Crystal record: V4Ni (C2/m)

This crystal was derived from V4Rh (C2/m) by replacing Rh by Ni.

How was it computed?
Structure relaxed by r2SCAN in our DFT code. Relaxed separately: the hybrid HSE06 (our DFT code) and PBEsol (our DFT code).

Computing times, on virtual CPUs of a shared AMD EPYC server
Method | k-points | One run
r2SCAN (our DFT code) | 10×10×14 | 81 s on 1 CPU
PBEsol (our DFT code) | 10×10×14 | 60 s on 1 CPU
r2SCAN+rVV10 (our DFT code) | 10×10×14 | 50 s on 1 CPU
HSE06 (our DFT code) | 8×8×11 | 45 s on 6 CPUs
RPA@r2SCAN (VASP) | n/a | not given
One run is the wall time to compute the 5-atom cell from scratch, at fixed geometry with those k-points, plus any analysis of its bands, orbitals and charges, which differs between methods. The RPA's time for a cell covers about twenty starts of its program, on the primitive cell and several k-meshes, which count as one run.

The properties listed below are for a state with no moment on Ni. HSE06 tends to make a metal's bands too wide and its moments too large, so a GGA is often nearer to measurement. The density of states is a broadened average over interpolated bands, and can be 20% or more from the value at the Fermi level itself.

Where are the atoms?
The crystal is monoclinic (C2/m). Its primitive cell in JSON:
{"lattice_angstrom": [[5.9917, -2.1398, 0.0609], [5.9917, 2.1398, 0.0609], [-0.3172, 0.0, 2.4467]], "species": ["V", "V", "V", "V", "Ni"], "fractional": [[0.2032, 0.2032, 0.8063], [0.7968, 0.7968, 0.1937], [0.4018, 0.4018, 0.5783], [0.5982, 0.5982, 0.4217], [0.0, 0.0, 0.0]]}

What does the calculation predict?
Formation energy (eV/atom): r2SCAN gives −0.060, HSE06 gives −0.053, PBEsol gives −0.069
Volume per atom (Å³): r2SCAN gives 12.56, HSE06 gives 12.43, PBEsol gives 12.31
Bulk modulus (GPa): PBEsol gives 204
Density of states at E_F (states/eV per atom): r2SCAN gives 1.04, HSE06 gives 0.62, PBEsol gives 1.11
Shear modulus (GPa): PBEsol gives 70
Debye temperature from elasticity (K): PBEsol gives 456

It has no band gap in r2SCAN, and the states at the Fermi level are mainly V d. It has none in HSE06 either.

What is known of its stability?
At 0 K, r2SCAN finds no imaginary vibration at the zone centre. The RPA's numerical error is about 5 meV per atom in a crystal with a clear gap and 15 in one without, or at times three times that, so it doesn't resolve smaller differences. Its formation energies count from magnetic elements whose own energies can be 0.1 to 0.2 eV per atom off. In RPA@r2SCAN (VASP), at the r2SCAN geometry, this crystal's formation energy from the elements is −0.041 eV/atom.